Relaxed structures: YbTe

Films of YbTe with (001) faces were cut to different thicknesses. Each has the bulk's composition, and bare surfaces. The in-plane lattice was held at the bulk's, and all atoms relaxed.

YbTe (Fm-3m), relaxed in r2SCAN:
{"group": "Fm-3m", "cell": {"a": 6.275}, "sites": [["Te", "4a", 0, 0, 0], ["Yb", "4b", 0, 0, 0.5]]}

YbTe (Fm-3m), relaxed in PBEsol:
{"group": "Fm-3m", "cell": {"a": 6.159}, "sites": [["Te", "4a", 0, 0, 0], ["Yb", "4b", 0, 0, 0.5]]}

The (001) surface of YbTe (Fm-3m), 6.2 Å film, relaxed in r2SCAN (doubtful):
4
Lattice="4.4375 0 0 0 4.4375 0 0 0 16.1138" pbc="T T F"
Te 2.219 2.219 6.325
Yb 0 0 6.686
Yb 2.219 2.219 9.427
Te 0 0 9.789

The (001) surface of YbTe (Fm-3m), 6.2 Å film, relaxed in PBEsol:
4
Lattice="4.3548 0 0 0 4.3548 0 0 0 16.1138" pbc="T T F"
Te 2.177 2.177 6.334
Yb 0 0 6.72
Yb 2.177 2.177 9.394
Te 0 0 9.78

The (001) surface of YbTe (Fm-3m), 9.3 Å film, relaxed in r2SCAN:
6
Lattice="4.4375 0 0 0 4.4375 0 0 0 19.2276" pbc="T T F"
Te 2.219 2.219 6.385
Yb 0 0 6.579
Te 0 0 9.614
Yb 2.219 2.219 9.614
Yb 0 0 12.649
Te 2.219 2.219 12.843

The (001) surface of YbTe (Fm-3m), 9.3 Å film, relaxed in PBEsol:
6
Lattice="4.3548 0 0 0 4.3548 0 0 0 19.2276" pbc="T T F"
Te 2.177 2.177 6.435
Yb 0 0 6.63
Te 0 0 9.614
Yb 2.177 2.177 9.614
Yb 0 0 12.598
Te 2.177 2.177 12.792

The (001) surface of YbTe (Fm-3m), 12.5 Å film, relaxed in r2SCAN:
8
Lattice="4.4375 0 0 0 4.4375 0 0 0 22.3413" pbc="T T F"
Te 2.219 2.219 6.348
Yb 0 0 6.603
Yb 2.219 2.219 9.537
Te 0 0 9.653
Te 2.219 2.219 12.688
Yb 0 0 12.804
Yb 2.219 2.219 15.739
Te 0 0 15.993

The (001) surface of YbTe (Fm-3m), 12.5 Å film, relaxed in PBEsol:
8
Lattice="4.3548 0 0 0 4.3548 0 0 0 22.3413" pbc="T T F"
Te 2.177 2.177 6.42
Yb 0 0 6.693
Yb 2.177 2.177 9.562
Te 0 0 9.692
Te 2.177 2.177 12.649
Yb 0 0 12.779
Yb 2.177 2.177 15.648
Te 0 0 15.921

The (001) surface of YbTe (Fm-3m), 15.6 Å film, relaxed in r2SCAN:
10
Lattice="4.4375 0 0 0 4.4375 0 0 0 25.4551" pbc="T T F"
Te 2.219 2.219 6.344
Yb 0 0 6.574
Te 0 0 9.616
Yb 2.219 2.219 9.554
Yb 0 0 12.728
Te 2.219 2.219 12.728
Te 0 0 15.839
Yb 2.219 2.219 15.901
Yb 0 0 18.881
Te 2.219 2.219 19.111

The (001) surface of YbTe (Fm-3m), 15.6 Å film, relaxed in PBEsol:
10
Lattice="4.3548 0 0 0 4.3548 0 0 0 25.4551" pbc="T T F"
Te 2.177 2.177 6.449
Yb 0 0 6.69
Yb 2.177 2.177 9.615
Te 0 0 9.677
Yb 0 0 12.728
Te 2.177 2.177 12.728
Te 0 0 15.778
Yb 2.177 2.177 15.84
Yb 0 0 18.765
Te 2.177 2.177 19.006
